NbCrMoP3 (R3)

NbCrMoP3 was derived from NbWMoP3 (R3; itself made from MoP by substitution) by replacing W by Cr.

Structure relaxed by PBEsol in the program VASP. Relaxed separately: the machine-learned potential MACE-MPA-0.

Computing times, on virtual CPUs of a shared server
Method | k-points | One run
PBEsol (VASP) | 9×9×9 | 1.8 min on 1 CPU
r2SCAN (VASP) | 9×9×9 | 96 s on 2 CPUs
MACE-MPA-0 | n/a | under 1 s on 1 CPU
One run is the wall time to compute the 6-atom cell from scratch, at fixed geometry with those k-points, plus any analysis of its bands, orbitals and charges, which differs between methods.

The properties listed below are for a state with no moment on Cr. The formation energy's elemental references include orthorhombic P. The plasma energy is the unscreened one, from the bands' slopes on the Fermi surface, which was sampled on a fine grid of its own, and not on the k-mesh. It is not the plasmon's energy, which is shifted by transitions between bands. Among metals that have been measured, Drude fits to optical data mostly come within 10% of such values for simple and noble metals. They are up to about 40% lower for transition metals and their compounds, and lower still for strongly correlated ones. The mean over directions is a root mean square, and can be far from the value in any one direction: here the values in the basal plane and along c differ by a factor of up to 1.5. The product ρλ of resistivity and mean free path follows from the Fermi surface alone, which was sampled on a fine grid of its own, and not on the k-mesh. It assumes one mean free path λ for all electrons, and gives neither ρ nor λ by itself. The smaller it is, the less resistivity a thin film's or wire's surfaces add. As a guide to real films it is rough: among metals that have been measured, fits to resistivity against thickness match it for some, and are larger for most, at times tenfold. The mean over directions is a harmonic one, and can be far from the value in any one direction: here the values in the basal plane and along c differ by a factor of up to 1.8.

The crystal is trigonal (R3). Its primitive cell in POSCAR format:
NbCrMoP3
1.0
2.7595 1.5932 3.1725
-2.7595 1.5932 3.1725
0 -3.1864 3.1725
P Nb Mo Cr
3 1 1 1
Direct
0.4861 0.1764 0.8378
0.8378 0.4861 0.1764
0.1764 0.8378 0.4861
0.6688 0.6688 0.6688
0.9973 0.9973 0.9973
0.3336 0.3336 0.3336

Property | Method and value
Formation energy (eV/atom) | PBEsol gives −0.749, MACE-MPA-0 gives −0.673
Volume per atom (Å³) | PBEsol gives 13.95, MACE-MPA-0 gives 14.14
Drude plasma energy (mean over directions), in eV | PBEsol gives 4.15
Resistivity times mean free path, ρλ (mean over directions), in 10⁻¹⁶ Ω m² | PBEsol gives 10.9

It has no band gap in PBEsol, and the states at the Fermi level are mainly Cr d and Mo d.

At 0 K, MACE-MPA-0 finds no imaginary vibration in a supercell of 48 atoms.